Orthorhombic Y2Mn2FeCoGe4 from first principles

This crystal was derived from YMnFeGe2 (I-4m2) by replacing 50% of the Fe by Co in an ordered pattern.

Method
Our DFT code relaxed the cell in r2SCAN, with our DFT code's soft PAW datasets, plane waves to 500 eV, Gaussian smearing of 0.1 eV. A copy was also relaxed with the hybrid HSE06 (our DFT code).

Computing times, on virtual CPUs of a shared AMD EPYC server
Method | k-points | One run
r2SCAN (our DFT code) | 6×6×6 | 2.5 min on 2 CPUs
LAK (VASP) | 6×6×6 | not given
TM (VASP) | 6×6×6 | not given
HSE06 (our DFT code) | 6×6×6 | 2.9 min on 16 CPUs
PBEsol+DMFT (w2dynamics) | 6×8×8 | not given
One run is the wall time to compute the 10-atom cell from scratch, at fixed geometry with those k-points, plus any analysis of its bands, orbitals and charges, which differs between methods. DMFT's k-points and times are for primitive cells, which can have fewer atoms, and one run covers its bands and all the iterations of its loop.

r2SCAN tends to overstate a metal's moments. The formation energy's elemental references include antiferromagnetic fcc Mn. HSE06 tends to make a metal's bands too wide and its moments too large, so a GGA is often nearer to measurement. Bulk Y2Mn2FeCoGe4 was computed with parallel spins. At its relaxed geometry under PBEsol, one antiparallel start ends within 15 meV per magnetic atom, so the true order is left open. That test may not hold for r2SCAN, which finds much larger moments. A review of the runs doubts the spin moment per atom from LDA (VASP) and PBEsol (CP2K), as the result may owe much to the strain of another method's geometry.

Structure
The crystal is orthorhombic (C222). Its primitive cell in POSCAR format:
Y2Mn2FeCoGe4
1.0
-3.9665 3.9665 0
-3.9709 -3.9709 0
1.9855 1.9855 5.4333
Mn Co Fe Ge Y
2 1 1 4 2
Direct
0.75 0 0.5
0.25 0.5 0.5
0.75 0.5 0.5
0.25 0 0.5
0.9979 0.3873 0.7711
0.5021 0.8838 0.7711
0.5021 0.1162 0.2289
0.9979 0.6127 0.2289
0.0011 0 0
0.4989 0.5 0

Properties
Property | Method and value
Formation energy (eV/atom) | r2SCAN gives −0.553, HSE06 gives −0.570
Spin moment per atom (μB) | r2SCAN gives 1.10, HSE06 gives 1.25
Volume per atom (Å³) | r2SCAN gives 17.12, HSE06 gives 17.83

It has no band gap in r2SCAN. It has none in HSE06 either. PBEsol in our DFT code disagrees on the spin moment per atom, giving 0.54 μB. LDA in the program VASP disagrees on the spin moment per atom, giving 0.62 μB. Local-orbital PBEsol in the program CP2K has no result, as it didn't converge within the allowed steps. OFR2 in the program VASP has no result, as it failed a test of convergence. Dynamical mean-field theory (PBEsol+DMFT in w2dynamics; U = 7.3 eV and J = 0.88 eV on Co d; U = 6.6 eV and J = 0.82 eV on Fe d; U = 6 eV and J = 0.76 eV on Mn d) describes the paramagnet at 600 K. Such results depend on U and J. The paramagnet is a bad metal, in which d electrons of Mn scatter too strongly to form quasiparticles, so it has no mass enhancement. It has unscreened d moments of up to 3.0 μB.

Stability
At 0 K, r2SCAN finds no imaginary vibration at the zone centre.